Computed properties of V3C (Pnma)

This crystal was derived from Cr3C (Pnma) by replacing Cr by V.

The DFT code relaxed the cell in r2SCAN, with the DFT code's soft PAW datasets, plane waves to 500 eV, Gaussian smearing of 0.1 eV. A copy was also relaxed with the hybrid HSE06 and PBEsol.

Computing times, on virtual CPUs of a shared AMD EPYC server
Method | k-points | One run
r2SCAN | 7×5×8 | 85 s on 1 CPU
PBEsol | 7×5×8 | 72 s on 1 CPU
r2SCAN+rVV10 | 7×5×8 | 59 s on 1 CPU
HSE06 | 7×5×8 | 57 s on 12 CPUs
HISS | 7×5×8 | 77 s on 12 CPUs
One run is the wall time to compute the 16-atom cell from scratch, at fixed geometry with those k-points, plus any analysis of its bands, orbitals and charges, which differs between methods.

The formation energy's elemental references include diamond-cubic C. HSE06 tends to make a metal's bands too wide and its moments too large, so a GGA is often nearer to measurement. The density of states is a broadened average over interpolated bands, and can be 20% or more from the value at the Fermi level itself.

Formation energy (eV/atom): r2SCAN gives −0.405, HSE06 gives −0.451, PBEsol gives −0.386
Volume per atom (Å³): r2SCAN gives 10.89, HSE06 gives 10.68, PBEsol gives 10.67
Bulk modulus (GPa): r2SCAN gives 245, PBEsol gives 250
Density of states within 0.4 eV of E_F (states/eV per atom): r2SCAN gives 0.75, HSE06 gives 0.51, PBEsol gives 0.80
Shear modulus (GPa): r2SCAN gives 78, PBEsol gives 90
Debye temperature from elasticity (K): r2SCAN gives 532, PBEsol gives 568

It has no band gap in r2SCAN, and the states at the Fermi level are mainly V d. It has none in HSE06 or HISS either. The machine-learned potential PET-OMat-S disagrees on the shear modulus, giving 49 GPa.

At 0 K, PBEsol finds no imaginary vibration at the zone centre.

data_V3C
_symmetry_space_group_name_H-M 'Pnma'
_symmetry_Int_Tables_number 62
_cell_length_a 5.468
_cell_length_b 6.581
_cell_length_c 4.84
_cell_angle_alpha 90
_cell_angle_beta 90
_cell_angle_gamma 90
loop_
_atom_site_label
_atom_site_fract_x
_atom_site_fract_y
_atom_site_fract_z
C1 0.1323 0.75 0.4485
V1 0.0313 0.25 0.1614
V2 0.1775 0.0593 0.6545